Relaxed structures: GaAlAs2

Biaxial strain was applied to GaAlAs2 in the (0001) plane. Positive strain is tensile. The atoms and the rest of the lattice relaxed, so that the only stress is the imposed one.

GaAlAs2 (P3m1), relaxed in PBE+D3(BJ) (VASP):
{"group": "P3m1", "cell": {"a": 4.001, "c": 6.591}, "sites": [["Al", "1b", "1/3", "2/3", 0.999], ["As", "1b", "1/3", "2/3", 0.373], ["As", "1c", "2/3", "1/3", 0.8752], ["Ga", "1c", "2/3", "1/3", 0.5009]]}

GaAlAs2 (P3m1), relaxed in PBE (SIESTA):
{"group": "P3m1", "cell": {"a": 4.068, "c": 6.69}, "sites": [["Al", "1b", "1/3", "2/3", 0.9986], ["As", "1b", "1/3", "2/3", 0.3724], ["As", "1c", "2/3", "1/3", 0.8763], ["Ga", "1c", "2/3", "1/3", 0.5008]]}

GaAlAs2 (P3m1), -0.8% biaxial strain in the (0001) plane, relaxed in PBEsol (GPAW):
{"group": "P3m1", "cell": {"a": 3.979, "c": 6.626}, "sites": [["Al", "1b", "1/3", "2/3", 0.9997], ["As", "1b", "1/3", "2/3", 0.3724], ["As", "1c", "2/3", "1/3", 0.8741], ["Ga", "1c", "2/3", "1/3", 0.5017]]}

GaAlAs2 (P3m1), -0.8% biaxial strain in the (0001) plane, relaxed in PBE+D3(BJ) (VASP):
{"group": "P3m1", "cell": {"a": 3.969, "c": 6.613}, "sites": [["Al", "1b", "1/3", "2/3", 0.9999], ["As", "1b", "1/3", "2/3", 0.3722], ["As", "1c", "2/3", "1/3", 0.8741], ["Ga", "1c", "2/3", "1/3", 0.5017]]}

GaAlAs2 (P3m1), -0.8% biaxial strain in the (0001) plane, relaxed in PBE (SIESTA):
{"group": "P3m1", "cell": {"a": 4.035, "c": 6.712}, "sites": [["Al", "1b", "1/3", "2/3", 0.9994], ["As", "1b", "1/3", "2/3", 0.3717], ["As", "1c", "2/3", "1/3", 0.8753], ["Ga", "1c", "2/3", "1/3", 0.5015]]}

GaAlAs2 (P3m1), -1.6% biaxial strain in the (0001) plane, relaxed in PBEsol (GPAW):
{"group": "P3m1", "cell": {"a": 3.947, "c": 6.652}, "sites": [["Al", "1b", "1/3", "2/3", 0.0007], ["As", "1b", "1/3", "2/3", 0.3716], ["As", "1c", "2/3", "1/3", 0.8731], ["Ga", "1c", "2/3", "1/3", 0.5026]]}

GaAlAs2 (P3m1), -1.6% biaxial strain in the (0001) plane, relaxed in PBE+D3(BJ) (VASP):
{"group": "P3m1", "cell": {"a": 3.937, "c": 6.637}, "sites": [["Al", "1b", "1/3", "2/3", 0.0009], ["As", "1b", "1/3", "2/3", 0.3715], ["As", "1c", "2/3", "1/3", 0.8731], ["Ga", "1c", "2/3", "1/3", 0.5026]]}

GaAlAs2 (P3m1), -1.6% biaxial strain in the (0001) plane, relaxed in PBE (SIESTA):
{"group": "P3m1", "cell": {"a": 4.002, "c": 6.735}, "sites": [["Al", "1b", "1/3", "2/3", 0.0003], ["As", "1b", "1/3", "2/3", 0.371], ["As", "1c", "2/3", "1/3", 0.8743], ["Ga", "1c", "2/3", "1/3", 0.5023]]}

GaAlAs2 (P3m1), -2.4% biaxial strain in the (0001) plane, relaxed in PBEsol (GPAW):
{"group": "P3m1", "cell": {"a": 3.915, "c": 6.678}, "sites": [["Al", "1b", "1/3", "2/3", 0.0017], ["As", "1b", "1/3", "2/3", 0.3708], ["As", "1c", "2/3", "1/3", 0.872], ["Ga", "1c", "2/3", "1/3", 0.5035]]}

GaAlAs2 (P3m1), -2.4% biaxial strain in the (0001) plane, relaxed in PBE+D3(BJ) (VASP):
{"group": "P3m1", "cell": {"a": 3.905, "c": 6.661}, "sites": [["Al", "1b", "1/3", "2/3", 0.0019], ["As", "1b", "1/3", "2/3", 0.3707], ["As", "1c", "2/3", "1/3", 0.8719], ["Ga", "1c", "2/3", "1/3", 0.5035]]}

GaAlAs2 (P3m1), -2.4% biaxial strain in the (0001) plane, relaxed in PBE (SIESTA):
{"group": "P3m1", "cell": {"a": 3.97, "c": 6.758}, "sites": [["Al", "1b", "1/3", "2/3", 0.0012], ["As", "1b", "1/3", "2/3", 0.3703], ["As", "1c", "2/3", "1/3", 0.8733], ["Ga", "1c", "2/3", "1/3", 0.5032]]}

GaAlAs2 (P3m1), -2.4% biaxial strain in the (0001) plane, other dimensions held, relaxed in PBEsol (GPAW):
{"group": "P3m1", "cell": {"a": 3.915, "c": 6.601}, "sites": [["Al", "1b", "1/3", "2/3", 0.0009], ["As", "1b", "1/3", "2/3", 0.3714], ["As", "1c", "2/3", "1/3", 0.8729], ["Ga", "1c", "2/3", "1/3", 0.5028]]}

GaAlAs2 (P3m1), -2.4% biaxial strain in the (0001) plane, other dimensions held, relaxed in PBE+D3(BJ) (VASP):
{"group": "P3m1", "cell": {"a": 3.905, "c": 6.591}, "sites": [["Al", "1b", "1/3", "2/3", 0.0012], ["As", "1b", "1/3", "2/3", 0.3713], ["As", "1c", "2/3", "1/3", 0.8727], ["Ga", "1c", "2/3", "1/3", 0.5028]]}

GaAlAs2 (P3m1), -2.4% biaxial strain in the (0001) plane, other dimensions held, relaxed in PBE (SIESTA):
{"group": "P3m1", "cell": {"a": 3.97, "c": 6.69}, "sites": [["Al", "1b", "1/3", "2/3", 0.0005], ["As", "1b", "1/3", "2/3", 0.3708], ["As", "1c", "2/3", "1/3", 0.874], ["Ga", "1c", "2/3", "1/3", 0.5026]]}
